Relaxed structures: VAl3O6

In VAl3O6, one V atom in 4 was replaced by Ti or Cd. All runs used one cell of 40 atoms, in which the atoms and the lattice relaxed.

VAl3O6 (R3), spin-polarized, relaxed in PBE (Quantum ESPRESSO):
{"group": "R3", "cell": {"a": 4.892, "c": 13.321}, "sites": [["Al", "3a", 0, 0, 0.1481], ["Al", "3a", 0, 0, 0.3516], ["Al", "3a", 0, 0, 0.648], ["O", "9b", 0.0038, 0.314, 0.7481], ["O", "9b", 0.0176, 0.7102, 0.2515], ["V", "3a", 0, 0, 0.8534]]}

Ti substituting for V in VAl3O6 (R3), 1 in 4, spin-polarized, relaxed in PBE (Quantum ESPRESSO):
{"group": "R3", "cell": {"a": 9.795, "c": 13.337}, "sites": [["Al", "3a", 0, 0, 0.3537], ["Al", "3a", 0, 0, 0.6497], ["Al", "3a", 0, 0, 0.8519], ["Al", "9b", 0.0014, 0.5026, 0.3501], ["Al", "9b", 0.167, 0.8313, 0.9811], ["Al", "9b", 0.1689, 0.3382, 0.1858], ["O", "9b", 0.0012, 0.3446, 0.2525], ["O", "9b", 0.0046, 0.8474, 0.2508], ["O", "9b", 0.0097, 0.8322, 0.5857], ["O", "9b", 0.0098, 0.6527, 0.7482], ["O", "9b", 0.0101, 0.1832, 0.0836], ["O", "9b", 0.0118, 0.155, 0.7486], ["O", "9b", 0.1681, 0.6759, 0.5864], ["O", "9b", 0.1763, 0.4846, 0.0809], ["Ti", "3a", 0, 0, 0.1436], ["V", "9b", 0.1675, 0.8318, 0.48]]}

Cd substituting for V in VAl3O6 (R3), 1 in 4, spin-polarized, relaxed in PBE (Quantum ESPRESSO):
{"group": "R3", "cell": {"a": 9.849, "c": 13.363}, "sites": [["Al", "3a", 0, 0, 0.3423], ["Al", "3a", 0, 0, 0.6486], ["Al", "3a", 0, 0, 0.8518], ["Al", "9b", 0.0005, 0.5001, 0.6474], ["Al", "9b", 0.0048, 0.5045, 0.8542], ["Al", "9b", 0.0052, 0.5002, 0.3519], ["Cd", "3a", 0, 0, 0.1226], ["O", "9b", 0.0013, 0.8389, 0.2584], ["O", "9b", 0.0025, 0.1491, 0.7488], ["O", "9b", 0.0045, 0.3456, 0.2503], ["O", "9b", 0.0103, 0.8315, 0.5858], ["O", "9b", 0.0105, 0.6886, 0.0853], ["O", "9b", 0.0172, 0.2132, 0.0792], ["O", "9b", 0.169, 0.011, 0.4179], ["O", "9b", 0.1709, 0.6819, 0.5863], ["V", "9b", 0.0071, 0.502, 0.146]]}
